Relaxed structures: ZrSnSe4

Sheets with different numbers of (100) layers were taken from layered ZrSnSe4, stacked as in the bulk. Indices refer to the conventional cell of the ordered crystal (P2/m). On the hexagonal axes of the simpler crystal in which Zr and Sn aren't told apart, (100) is of the type {0001}. Each sheet stands free in vacuum, and its atoms and in-plane lattice relaxed.

ZrSnSe4 (P2/m), relaxed in LDA (SIESTA):
{"group": "P2/m", "cell": {"a": 5.871, "b": 3.756, "c": 6.7, "beta": 92.03}, "sites": [["Se", "2m", 0.2691, 0, 0.6812], ["Se", "2n", 0.2694, 0.5, 0.1647], ["Sn", "1f", 0, 0.5, 0.5], ["Zr", "1a", 0, 0, 0]]}

A sheet of ZrSnSe4 (P2/m), 1 layer, relaxed in LDA (SIESTA):
6
Lattice="3.7132 0 0 0 6.6409 0 0 0 16.1955" pbc="T T F"
Se 1.857 1.055 6.499
Se 0 4.47 6.498
Zr 0 0 8.098
Sn 1.857 3.32 8.098
Se 0 2.171 9.697
Se 1.857 5.586 9.696

A sheet of ZrSnSe4 (P2/m), 2 layers, relaxed in LDA (SIESTA):
12
Lattice="3.7345 0 0 0 6.6662 0 0 0 22.171" pbc="T T F"
Se 1.867 1.073 6.537
Se 0 4.499 6.547
Zr 0 0.026 8.116
Sn 1.867 3.347 8.133
Se 0 2.195 9.729
Se 1.867 5.638 9.718
Se 0 4.695 12.442
Se 1.867 1.251 12.453
Sn 1.867 3.543 14.038
Zr 0 0.198 14.055
Se 0 2.391 15.624
Se 1.867 5.817 15.634
